HfTi4MoN6 (P4/mmm)

HfTi4MoN6 was built from HfTi4NbN6 (P4/mmm; itself made from TiN by substitution) by replacing Nb by Mo.

Method
We optimised the atoms and lattice with plane-wave r2SCAN in our DFT code, keeping the symmetry. We then ran the hybrid HSE06 (our DFT code) on the result. For comparison we relaxed it with PBEsol (our DFT code) and the machine-learned potential PET-OMAD-S.

Computing times, on virtual CPUs of a shared AMD EPYC server
Method | k-points | One run
r2SCAN (our DFT code) | 11×11×3 | 49 s on 1 CPU
r2SCAN (VASP) | 11×11×3 | not given
PBEsol (our DFT code) | 11×11×3 | 32 s on 1 CPU
mBEEF (VASP) | 11×11×3 | not given
r2SCAN+SOC (our DFT code) | 11×11×3 | 2.3 min on 2 CPUs
HSE06 (our DFT code) | 10×10×3 | 61 s on 6 CPUs
HISS (our DFT code) | 10×10×3 | 57 s on 6 CPUs
PET-OMAD-S | n/a | under 1 s on 1 CPU
One run is the wall time to compute the 12-atom cell from scratch, at fixed geometry with those k-points, plus any analysis of its bands, orbitals and charges, which differs between methods.

A machine-learned potential finds that this structure, once disturbed, distorts and gains at least 20 meV per atom. HSE06 tends to make a metal's bands too wide and its moments too large, so a GGA is often nearer to measurement. The density of states is a broadened average over interpolated bands, and can be 20% or more from the value at the Fermi level itself.

Structure
The crystal is tetragonal (P4/mmm). Its primitive cell in POSCAR format:
HfTi4MoN6
1.0
3.051 0 0
0 3.051 0
0 0 12.8971
N Ti Mo Hf
6 4 1 1
Direct
0 0 0.8279
0.5 0.5 0
0 0 0.1721
0.5 0.5 0.3331
0 0 0.5
0.5 0.5 0.6669
0 0 0.6634
0.5 0.5 0.8244
0.5 0.5 0.1756
0 0 0.3366
0.5 0.5 0.5
0 0 0

Properties
Property | r2SCAN | HSE06 | PBEsol | PET-OMAD-S
Formation energy (eV/atom) | −1.623 | n/a | −1.620 | −1.652
Volume per atom (Å³) | 10.00 | n/a | 9.81 | 9.79
Bulk modulus (GPa) | n/a | n/a | 298 | 262
Density of states within 0.4 eV of E_F (states/eV per atom) | 0.47 | 0.39 | 0.47 | n/a
Shear modulus (GPa) | n/a | n/a | 164 | 122
Debye temperature from elasticity (K) | n/a | n/a | 710 | 616
Highest phonon at Γ (cm⁻¹) | n/a | n/a | 634 | 623

It has no band gap in r2SCAN, and the states at the Fermi level are mainly Ti d and Mo d. It has none in HSE06 or HISS either.

Stability
At 0 K, PBEsol finds no imaginary vibration at the zone centre, though PET-OMAD-S finds it unstable, with imaginary vibration at the zone centre (down to 109i cm⁻¹).